Relaxed structures: Co3Ni

Biaxial strain was applied to Co3Ni in the (0001) plane. Positive strain is tensile. The atoms and the rest of the lattice relaxed, so that the only stress is the imposed one.

Co3Ni (P-6m2), spin-polarized, relaxed in r2SCAN-L (VASP):
{"group": "P-6m2", "cell": {"a": 2.475, "c": 8.049}, "sites": [["Co", "1b", 0, 0, 0.5], ["Co", "2h", "1/3", "2/3", 0.2511], ["Ni", "1a", 0, 0, 0]]}

Co3Ni (P-6m2), spin-polarized, relaxed in rSCAN (VASP):
{"group": "P-6m2", "cell": {"a": 2.459, "c": 8.043}, "sites": [["Co", "1b", 0, 0, 0.5], ["Co", "2h", "1/3", "2/3", 0.2508], ["Ni", "1a", 0, 0, 0]]}

Co3Ni (P-6m2), spin-polarized, relaxed in LDA (SIESTA):
{"group": "P-6m2", "cell": {"a": 2.426, "c": 7.859}, "sites": [["Co", "1b", 0, 0, 0.5], ["Co", "2h", "1/3", "2/3", 0.2518], ["Ni", "1a", 0, 0, 0]]}

Co3Ni (P-6m2), -0.5% biaxial strain in the (0001) plane, spin-polarized, relaxed in PBEsol (GPAW):
{"group": "P-6m2", "cell": {"a": 2.45, "c": 7.997}, "sites": [["Co", "1b", 0, 0, 0.5], ["Co", "2h", "1/3", "2/3", 0.251], ["Ni", "1a", 0, 0, 0]]}

Co3Ni (P-6m2), -0.5% biaxial strain in the (0001) plane, spin-polarized, relaxed in r2SCAN-L (VASP):
{"group": "P-6m2", "cell": {"a": 2.462, "c": 8.074}, "sites": [["Co", "1b", 0, 0, 0.5], ["Co", "2h", "1/3", "2/3", 0.2511], ["Ni", "1a", 0, 0, 0]]}

Co3Ni (P-6m2), -0.5% biaxial strain in the (0001) plane, spin-polarized, relaxed in rSCAN (VASP):
{"group": "P-6m2", "cell": {"a": 2.447, "c": 8.07}, "sites": [["Co", "1b", 0, 0, 0.5], ["Co", "2h", "1/3", "2/3", 0.2508], ["Ni", "1a", 0, 0, 0]]}

Co3Ni (P-6m2), -0.5% biaxial strain in the (0001) plane, spin-polarized, relaxed in LDA (SIESTA):
{"group": "P-6m2", "cell": {"a": 2.414, "c": 7.884}, "sites": [["Co", "1b", 0, 0, 0.5], ["Co", "2h", "1/3", "2/3", 0.2519], ["Ni", "1a", 0, 0, 0]]}

Co3Ni (P-6m2), +0.5% biaxial strain in the (0001) plane, spin-polarized, relaxed in PBEsol (GPAW):
{"group": "P-6m2", "cell": {"a": 2.474, "c": 7.95}, "sites": [["Co", "1b", 0, 0, 0.5], ["Co", "2h", "1/3", "2/3", 0.251], ["Ni", "1a", 0, 0, 0]]}

Co3Ni (P-6m2), +0.5% biaxial strain in the (0001) plane, spin-polarized, relaxed in r2SCAN-L (VASP):
{"group": "P-6m2", "cell": {"a": 2.487, "c": 8.025}, "sites": [["Co", "1b", 0, 0, 0.5], ["Co", "2h", "1/3", "2/3", 0.2512], ["Ni", "1a", 0, 0, 0]]}

Co3Ni (P-6m2), +0.5% biaxial strain in the (0001) plane, spin-polarized, relaxed in rSCAN (VASP):
{"group": "P-6m2", "cell": {"a": 2.471, "c": 8.018}, "sites": [["Co", "1b", 0, 0, 0.5], ["Co", "2h", "1/3", "2/3", 0.2508], ["Ni", "1a", 0, 0, 0]]}

Co3Ni (P-6m2), +0.5% biaxial strain in the (0001) plane, spin-polarized, relaxed in LDA (SIESTA):
{"group": "P-6m2", "cell": {"a": 2.438, "c": 7.836}, "sites": [["Co", "1b", 0, 0, 0.5], ["Co", "2h", "1/3", "2/3", 0.2518], ["Ni", "1a", 0, 0, 0]]}

Co3Ni (P-6m2), +1% biaxial strain in the (0001) plane, spin-polarized, relaxed in PBEsol (GPAW):
{"group": "P-6m2", "cell": {"a": 2.487, "c": 7.926}, "sites": [["Co", "1b", 0, 0, 0.5], ["Co", "2h", "1/3", "2/3", 0.251], ["Ni", "1a", 0, 0, 0]]}

Co3Ni (P-6m2), +1% biaxial strain in the (0001) plane, spin-polarized, relaxed in r2SCAN-L (VASP):
{"group": "P-6m2", "cell": {"a": 2.5, "c": 8.0}, "sites": [["Co", "1b", 0, 0, 0.5], ["Co", "2h", "1/3", "2/3", 0.2512], ["Ni", "1a", 0, 0, 0]]}

Co3Ni (P-6m2), +1% biaxial strain in the (0001) plane, spin-polarized, relaxed in rSCAN (VASP):
{"group": "P-6m2", "cell": {"a": 2.483, "c": 7.994}, "sites": [["Co", "1b", 0, 0, 0.5], ["Co", "2h", "1/3", "2/3", 0.251], ["Ni", "1a", 0, 0, 0]]}

Co3Ni (P-6m2), +1% biaxial strain in the (0001) plane, spin-polarized, relaxed in LDA (SIESTA):
{"group": "P-6m2", "cell": {"a": 2.45, "c": 7.811}, "sites": [["Co", "1b", 0, 0, 0.5], ["Co", "2h", "1/3", "2/3", 0.2518], ["Ni", "1a", 0, 0, 0]]}

Co3Ni (P-6m2), +1% biaxial strain in the (0001) plane, other dimensions held, spin-polarized, relaxed in PBEsol (GPAW):
{"group": "P-6m2", "cell": {"a": 2.487, "c": 7.973}, "sites": [["Co", "1b", 0, 0, 0.5], ["Co", "2h", "1/3", "2/3", 0.251], ["Ni", "1a", 0, 0, 0]]}

Co3Ni (P-6m2), +1% biaxial strain in the (0001) plane, other dimensions held, spin-polarized, relaxed in r2SCAN-L (VASP):
{"group": "P-6m2", "cell": {"a": 2.5, "c": 8.05}, "sites": [["Co", "1b", 0, 0, 0.5], ["Co", "2h", "1/3", "2/3", 0.2513], ["Ni", "1a", 0, 0, 0]]}

Co3Ni (P-6m2), +1% biaxial strain in the (0001) plane, other dimensions held, spin-polarized, relaxed in rSCAN (VASP):
{"group": "P-6m2", "cell": {"a": 2.483, "c": 8.043}, "sites": [["Co", "1b", 0, 0, 0.5], ["Co", "2h", "1/3", "2/3", 0.2511], ["Ni", "1a", 0, 0, 0]]}

Co3Ni (P-6m2), +1% biaxial strain in the (0001) plane, other dimensions held, spin-polarized, relaxed in LDA (SIESTA):
{"group": "P-6m2", "cell": {"a": 2.45, "c": 7.859}, "sites": [["Co", "1b", 0, 0, 0.5], ["Co", "2h", "1/3", "2/3", 0.2518], ["Ni", "1a", 0, 0, 0]]}
